Relaxed structures: CdSe

A uniaxial stress strained CdSe along [1-100]. Positive strain is tensile. The atoms and the rest of the lattice relaxed, so that the only stress is the imposed one.

CdSe (R3m), -1% uniaxial strain along [1-100], relaxed in HSE06:
{"group": "Cm", "cell": {"a": 7.454, "b": 4.367, "c": 17.94, "beta": 98.04}, "sites": [["Cd", "2a", 0.0013, 0, 0.9998], ["Cd", "2a", 0.1009, 0.5, 0.7998], ["Cd", "2a", 0.2321, 0.5, 0.2], ["Cd", "2a", 0.3664, 0.5, 0.5998], ["Cd", "2a", 0.4664, 0, 0.3998], ["Se", "2a", 0.0479, 0.5, 0.6499], ["Se", "2a", 0.1828, 0.5, 0.0501], ["Se", "2a", 0.3187, 0.5, 0.4499], ["Se", "2a", 0.4134, 0, 0.2499], ["Se", "2a", 0.4532, 0.5, 0.8499]]}

CdSe (R3m), -1% uniaxial strain along [1-100], relaxed in PBEsol:
{"group": "Cm", "cell": {"a": 7.377, "b": 4.323, "c": 17.766, "beta": 98.04}, "sites": [["Cd", "2a", 0.0013, 0, 0.9998], ["Cd", "2a", 0.1011, 0.5, 0.7998], ["Cd", "2a", 0.2318, 0.5, 0.1999], ["Cd", "2a", 0.3661, 0.5, 0.5998], ["Cd", "2a", 0.4666, 0, 0.3998], ["Se", "2a", 0.0475, 0.5, 0.65], ["Se", "2a", 0.1827, 0.5, 0.0501], ["Se", "2a", 0.3191, 0.5, 0.45], ["Se", "2a", 0.4131, 0, 0.2499], ["Se", "2a", 0.4536, 0.5, 0.85]]}

CdSe (R3m), -1% uniaxial strain along [1-100], relaxed in r2SCAN:
{"group": "Cm", "cell": {"a": 7.441, "b": 4.361, "c": 17.912, "beta": 98.05}, "sites": [["Cd", "2a", 0.0014, 0, 0.9998], ["Cd", "2a", 0.1011, 0.5, 0.7998], ["Cd", "2a", 0.2318, 0.5, 0.1999], ["Cd", "2a", 0.3662, 0.5, 0.5998], ["Cd", "2a", 0.4665, 0, 0.3998], ["Se", "2a", 0.0476, 0.5, 0.6499], ["Se", "2a", 0.1827, 0.5, 0.0501], ["Se", "2a", 0.319, 0.5, 0.4499], ["Se", "2a", 0.4131, 0, 0.2499], ["Se", "2a", 0.4535, 0.5, 0.8499]]}

CdSe (R3m), -2% uniaxial strain along [1-100], relaxed in HSE06:
{"group": "Cm", "cell": {"a": 7.378, "b": 4.389, "c": 17.976, "beta": 98.03}, "sites": [["Cd", "2a", 0.0027, 0, 0.9996], ["Cd", "2a", 0.1019, 0.5, 0.7996], ["Cd", "2a", 0.2306, 0.5, 0.1998], ["Cd", "2a", 0.3662, 0.5, 0.5996], ["Cd", "2a", 0.4661, 0, 0.3996], ["Se", "2a", 0.0457, 0.5, 0.6501], ["Se", "2a", 0.1822, 0.5, 0.0503], ["Se", "2a", 0.3209, 0.5, 0.4501], ["Se", "2a", 0.41, 0, 0.2501], ["Se", "2a", 0.4567, 0.5, 0.8501]]}

CdSe (R3m), -2% uniaxial strain along [1-100], relaxed in PBEsol:
{"group": "Cm", "cell": {"a": 7.302, "b": 4.346, "c": 17.802, "beta": 98.03}, "sites": [["Cd", "2a", 0.0026, 0, 0.9996], ["Cd", "2a", 0.1024, 0.5, 0.7996], ["Cd", "2a", 0.2302, 0.5, 0.1997], ["Cd", "2a", 0.3655, 0.5, 0.5996], ["Cd", "2a", 0.4667, 0, 0.3996], ["Se", "2a", 0.0449, 0.5, 0.6502], ["Se", "2a", 0.182, 0.5, 0.0503], ["Se", "2a", 0.3218, 0.5, 0.4502], ["Se", "2a", 0.4094, 0, 0.2501], ["Se", "2a", 0.4575, 0.5, 0.8502]]}

CdSe (R3m), -2% uniaxial strain along [1-100], relaxed in r2SCAN:
{"group": "Cm", "cell": {"a": 7.366, "b": 4.384, "c": 17.947, "beta": 98.05}, "sites": [["Cd", "2a", 0.0028, 0, 0.9996], ["Cd", "2a", 0.1024, 0.5, 0.7996], ["Cd", "2a", 0.2301, 0.5, 0.1997], ["Cd", "2a", 0.3657, 0.5, 0.5996], ["Cd", "2a", 0.4665, 0, 0.3996], ["Se", "2a", 0.0451, 0.5, 0.6501], ["Se", "2a", 0.1821, 0.5, 0.0503], ["Se", "2a", 0.3216, 0.5, 0.4501], ["Se", "2a", 0.4093, 0, 0.2501], ["Se", "2a", 0.4575, 0.5, 0.8501]]}

CdSe (R3m), -3% uniaxial strain along [1-100], relaxed in HSE06:
{"group": "Cm", "cell": {"a": 7.303, "b": 4.411, "c": 18.01, "beta": 98.03}, "sites": [["Cd", "2a", 0.0043, 0, 0.9995], ["Cd", "2a", 0.1034, 0.5, 0.7994], ["Cd", "2a", 0.2287, 0.5, 0.1996], ["Cd", "2a", 0.3659, 0.5, 0.5995], ["Cd", "2a", 0.4656, 0, 0.3994], ["Se", "2a", 0.0434, 0.5, 0.6503], ["Se", "2a", 0.1817, 0.5, 0.0504], ["Se", "2a", 0.3232, 0.5, 0.4503], ["Se", "2a", 0.406, 0, 0.2503], ["Se", "2a", 0.4609, 0.5, 0.8503]]}

CdSe (R3m), -3% uniaxial strain along [1-100], relaxed in PBEsol:
{"group": "Cm", "cell": {"a": 7.228, "b": 4.369, "c": 17.834, "beta": 98.04}, "sites": [["Cd", "2a", 0.0042, 0, 0.9994], ["Cd", "2a", 0.1046, 0.5, 0.7994], ["Cd", "2a", 0.2278, 0.5, 0.1995], ["Cd", "2a", 0.365, 0.5, 0.5994], ["Cd", "2a", 0.4663, 0, 0.3994], ["Se", "2a", 0.0423, 0.5, 0.6504], ["Se", "2a", 0.1813, 0.5, 0.0505], ["Se", "2a", 0.3242, 0.5, 0.4504], ["Se", "2a", 0.4048, 0, 0.2503], ["Se", "2a", 0.4625, 0.5, 0.8504]]}

CdSe (R3m), -3% uniaxial strain along [1-100], relaxed in r2SCAN:
{"group": "Cm", "cell": {"a": 7.291, "b": 4.407, "c": 17.98, "beta": 98.06}, "sites": [["Cd", "2a", 0.0043, 0, 0.9994], ["Cd", "2a", 0.1042, 0.5, 0.7994], ["Cd", "2a", 0.2279, 0.5, 0.1995], ["Cd", "2a", 0.3652, 0.5, 0.5994], ["Cd", "2a", 0.4662, 0, 0.3994], ["Se", "2a", 0.0425, 0.5, 0.6503], ["Se", "2a", 0.1815, 0.5, 0.0505], ["Se", "2a", 0.3241, 0.5, 0.4503], ["Se", "2a", 0.4049, 0, 0.2503], ["Se", "2a", 0.4621, 0.5, 0.8503]]}

CdSe (R3m), -3% uniaxial strain along [1-100], other dimensions held, relaxed in HSE06:
{"group": "Cm", "cell": {"a": 7.303, "b": 4.347, "c": 17.891, "beta": 97.82}, "sites": [["Cd", "2a", 0.0338, 0.5, 0.6007], ["Cd", "2a", 0.134, 0, 0.4006], ["Cd", "2a", 0.2699, 0, 0.8005], ["Cd", "2a", 0.3974, 0, 0.2006], ["Cd", "2a", 0.497, 0.5, 0.0006], ["Se", "2a", 0.0424, 0, 0.1496], ["Se", "2a", 0.0909, 0.5, 0.7496], ["Se", "2a", 0.1787, 0, 0.5496], ["Se", "2a", 0.3179, 0, 0.9495], ["Se", "2a", 0.4549, 0, 0.3496]]}

CdSe (R3m), -3% uniaxial strain along [1-100], other dimensions held, relaxed in PBEsol:
{"group": "Cm", "cell": {"a": 7.228, "b": 4.302, "c": 17.716, "beta": 97.82}, "sites": [["Cd", "2a", 0.0328, 0.5, 0.6007], ["Cd", "2a", 0.1349, 0, 0.4007], ["Cd", "2a", 0.2703, 0, 0.8006], ["Cd", "2a", 0.3968, 0, 0.2007], ["Cd", "2a", 0.4973, 0.5, 0.0007], ["Se", "2a", 0.0416, 0, 0.1495], ["Se", "2a", 0.0915, 0.5, 0.7496], ["Se", "2a", 0.1777, 0, 0.5495], ["Se", "2a", 0.3183, 0, 0.9494], ["Se", "2a", 0.4558, 0, 0.3495]]}

CdSe (R3m), -3% uniaxial strain along [1-100], other dimensions held, relaxed in r2SCAN:
{"group": "Cm", "cell": {"a": 7.291, "b": 4.34, "c": 17.864, "beta": 97.82}, "sites": [["Cd", "2a", 0.033, 0.5, 0.6007], ["Cd", "2a", 0.1347, 0, 0.4007], ["Cd", "2a", 0.2704, 0, 0.8006], ["Cd", "2a", 0.3968, 0, 0.2007], ["Cd", "2a", 0.4971, 0.5, 0.0007], ["Se", "2a", 0.0417, 0, 0.1495], ["Se", "2a", 0.0915, 0.5, 0.7496], ["Se", "2a", 0.1779, 0, 0.5496], ["Se", "2a", 0.3182, 0, 0.9494], ["Se", "2a", 0.4557, 0, 0.3495]]}
